Tetragonal TiRh4ZnCdAl from first principles

TiRh4ZnCdAl was modelled from TiRh4Zn2Al (P4/mmm) by making a 1 + 1 superlattice of Zn and Cd (001) planes.

The geometry is from r2SCAN (VASP, 450 eV cutoff) under symmetry constraints. Values from the machine-learned potential PET-MAD-S 1.6 follow a separate relaxation.

Computing times, on virtual CPUs of a shared Intel Xeon server
Method | k-points | One run
r2SCAN (VASP) | 9×9×6 | not given
r2SCAN (GPAW) | 9×9×6 | 2.1 min on 8 CPUs
MS-B86bl (VASP) | 9×9×6 | not given
LAK (VASP) | 9×9×6 | not given
PET-MAD-S 1.6 | n/a | under 1 s on 1 CPU
One run is the wall time to compute the 8-atom cell from scratch, at fixed geometry with those k-points, plus any analysis of its bands, orbitals and charges, which differs between methods.

The density of states is a broadened average over interpolated bands, and can be 20% or more from the value at the Fermi level itself.

data_TiRh4ZnCdAl
_symmetry_space_group_name_H-M 'P4/mmm'
_symmetry_Int_Tables_number 123
_cell_length_a 4.309
_cell_length_b 4.309
_cell_length_c 6.189
_cell_angle_alpha 90
_cell_angle_beta 90
_cell_angle_gamma 90
loop_
_atom_site_label
_atom_site_fract_x
_atom_site_fract_y
_atom_site_fract_z
Al1 0.5 0.5 0.5
Ti1 0 0 0
Cd1 0 0 0.5
Zn1 0.5 0.5 0
Rh1 0 0.5 0.2422

Property | Method and value
Formation energy (eV/atom) | r2SCAN gives −0.712, PET-MAD-S 1.6 gives −0.722
Volume per atom (Å³) | r2SCAN gives 14.36, PET-MAD-S 1.6 gives 14.43
Bulk modulus (GPa) | PET-MAD-S 1.6 gives 175
Density of states within 0.4 eV of E_F (states/eV per atom) | r2SCAN gives 0.25

It has no band gap in r2SCAN, and the states at the Fermi level are mainly Rh d.

At 0 K, PET-MAD-S 1.6 finds no imaginary vibration in a supercell of 64 atoms.